Relaxed structures: Co2N

The crystal structure of Co2N was changed from Pnnm to P-31m or Pbcn. The composition was held, and the atoms and the lattice relaxed within each structure's symmetry.

Co2N (Pnnm), relaxed in r2SCAN (VASP):
{"group": "Pnnm", "cell": {"a": 4.206, "b": 4.559, "c": 2.798}, "sites": [["Co", "4g", 0.2356, 0.8282, 0.5], ["N", "2a", 0, 0, 0]]}

Co2N (P-31m), relaxed in r2SCAN (VASP):
{"group": "P-31m", "cell": {"a": 4.675, "c": 4.221}, "sites": [["Co", "6k", 0, 0.3352, 0.2485], ["N", "1a", 0, 0, 0], ["N", "2d", "1/3", "2/3", 0.5]]}
